Relaxed structures: LuNbO4

Films of LuNbO4 with (001) faces were cut to different thicknesses. Each has the bulk's composition, and bare surfaces. Indices refer to the conventional cell of the ordered crystal (P21). The in-plane lattice was held at the bulk's, and all atoms relaxed.

The (001) surface of LuNbO4 (P21), 5.3 Å film, relaxed in PBE (VASP):
12
Lattice="5.1948 0 0 0 5.1906 0 0 0 17.9023" pbc="T T F"
O 0.146 0.547 6.804
Lu 3.343 5.13 6.883
O 2.356 1.449 7.816
O 1.835 3.928 7.786
Nb 0.711 0.259 8.637
O 4.195 4.258 8.609
O 4.515 1.662 9.293
Nb 2.805 2.855 9.265
O 1.681 1.333 10.116
O 1.16 4.044 10.086
Lu 0.173 2.535 11.019
O 3.37 3.142 11.098

The (001) surface of LuNbO4 (P21), 10.7 Å film, relaxed in PBE (VASP):
24
Lattice="5.1948 0 0 0 5.1906 0 0 0 23.2344" pbc="T T F"
O 0.124 0.561 6.819
Lu 3.328 5.072 6.868
O 1.845 3.826 7.724
O 2.345 1.343 7.902
O 4.245 4.135 8.514
Nb 0.655 0.327 8.667
Nb 2.801 2.888 9.193
O 4.571 1.567 9.34
O 1.262 4.099 10.067
O 1.782 1.415 10.259
O 3.481 3.385 10.968
Lu 0.207 2.526 11.405
Lu 2.469 5.122 11.829
O 4.39 0.79 12.266
O 0.895 4.01 12.975
O 1.414 1.503 13.168
O 3.3 4.162 13.894
Nb 5.07 0.293 14.041
Nb 2.022 2.923 14.567
O 3.626 1.54 14.721
O 0.331 3.938 15.333
O 0.831 1.23 15.511
Lu 4.543 2.476 16.367
O 2.553 3.156 16.416

The (001) surface of LuNbO4 (P21), 16.0 Å film, relaxed in PBE (VASP):
36
Lattice="5.1948 0 0 0 5.1906 0 0 0 28.5666" pbc="T T F"
O 0.124 0.534 6.813
Lu 3.327 5.047 6.865
O 1.846 3.799 7.719
O 2.344 1.317 7.901
O 4.243 4.12 8.515
Nb 0.653 0.307 8.664
Nb 2.801 2.864 9.19
O 4.572 1.551 9.331
O 1.263 4.082 10.063
O 1.781 1.399 10.26
O 3.479 3.361 10.966
Lu 0.208 2.514 11.403
Lu 2.471 5.099 11.828
O 4.409 0.763 12.25
O 0.919 3.96 12.985
O 1.413 1.467 13.191
O 3.348 4.167 13.847
Nb 5.015 0.364 14.077
Nb 2.017 2.959 14.49
O 3.683 1.572 14.72
O 0.424 4.062 15.375
O 0.918 1.364 15.582
O 2.622 3.358 16.317
Lu 4.56 2.503 16.739
Lu 1.629 5.109 17.164
O 3.552 0.766 17.6
O 0.056 3.994 18.306
O 0.574 1.487 18.503
O 2.46 4.147 19.236
Nb 4.231 0.269 19.377
Nb 1.184 2.902 19.903
O 2.789 1.524 20.051
O 4.687 3.913 20.666
O 5.185 1.204 20.848
Lu 3.704 2.452 21.702
O 1.713 3.13 21.754
